Cubic ScTaIr6B from first principles

ScTaIr6B was derived from ScNbIr6B (F-43m; itself made from Zr2Ir6B by substitution) by replacing Nb by Ta.

VASP relaxed the cell in PBE, with PBE PAW potentials (B, Sc_sv, Ta_pv, Ir), a 520 eV cutoff, Gaussian smearing of 0.1 eV. A copy was also relaxed with the machine-learned potential MACE-MPA-0.

Computing times, on virtual CPUs of a shared server
Method | k-points | One run
PBE (VASP) | 8×8×8 | 2.2 min on 1 CPU
MACE-MPA-0 | n/a | under 1 s on 1 CPU
One run is the wall time to compute the 9-atom cell from scratch, at fixed geometry with those k-points, plus any analysis of its bands, orbitals and charges, which differs between methods.

The density of states is a broadened average over interpolated bands, and can be 20% or more from the value at the Fermi level itself.

The crystal is cubic (F-43m). Its primitive cell in extended XYZ format, in Å:
9
Lattice="4.0192 -4.0192 0 4.0192 0 4.0192 0 -4.0192 4.0192" pbc="T T T"
B 0 0 0
Sc 6.029 -6.029 6.029
Ta 2.01 -2.01 2.01
Ir 4.019 -5.96 4.019
Ir 4.019 -4.019 2.079
Ir 2.079 -4.019 4.019
Ir 4.019 -2.079 4.019
Ir 4.019 -4.019 5.96
Ir 5.96 -4.019 4.019

At 0 K, MACE-MPA-0 finds no imaginary vibration in a supercell of 72 atoms.

Formation energy (eV/atom): PBE gives −0.702, MACE-MPA-0 gives −0.706
Volume per atom (Å³): PBE gives 14.43, MACE-MPA-0 gives 14.35
Bulk modulus (GPa): MACE-MPA-0 gives 319
Density of states at E_F (states/eV per atom): PBE gives 0.38

It has no band gap in PBE, and the states at the Fermi level are mainly Ir d.